Relaxed structures: SnGeSe2

A uniaxial stress strained SnGeSe2 along [11-20]. Positive strain is tensile. Indices refer to the conventional cell of the ordered crystal (R-3m). On the cubic axes of the simpler crystal in which Ge and Sn aren't told apart, [11-20] is of the type <110>. The atoms and the rest of the lattice relaxed, so that the only stress is the imposed one.

SnGeSe2 (R-3m), +1.2% uniaxial strain along [11-20], relaxed in PBEsol:
{"group": "C2/m", "cell": {"a": 7.021, "b": 4.112, "c": 7.054, "beta": 109.72}, "sites": [["Ge", "2d", 0, 0.5, 0.5], ["Se", "4i", 0.2441, 0, 0.7317], ["Sn", "2a", 0, 0, 0]]}

SnGeSe2 (R-3m), +2.4% uniaxial strain along [11-20], relaxed in PBEsol:
{"group": "C2/m", "cell": {"a": 6.998, "b": 4.161, "c": 7.039, "beta": 110.07}, "sites": [["Ge", "2d", 0, 0.5, 0.5], ["Se", "4i", 0.2442, 0, 0.7319], ["Sn", "2a", 0, 0, 0]]}

SnGeSe2 (R-3m), +3.6% uniaxial strain along [11-20], relaxed in PBEsol:
{"group": "C2/m", "cell": {"a": 6.982, "b": 4.21, "c": 7.022, "beta": 110.39}, "sites": [["Ge", "2d", 0, 0.5, 0.5], ["Se", "4i", 0.2444, 0, 0.7321], ["Sn", "2a", 0, 0, 0]]}

SnGeSe2 (R-3m), +3.6% uniaxial strain along [11-20], other dimensions held, relaxed in PBEsol:
{"group": "C2/m", "cell": {"a": 7.038, "b": 4.21, "c": 7.071, "beta": 109.38}, "sites": [["Ge", "2d", 0, 0.5, 0.5], ["Se", "4i", 0.2442, 0, 0.7321], ["Sn", "2a", 0, 0, 0]]}
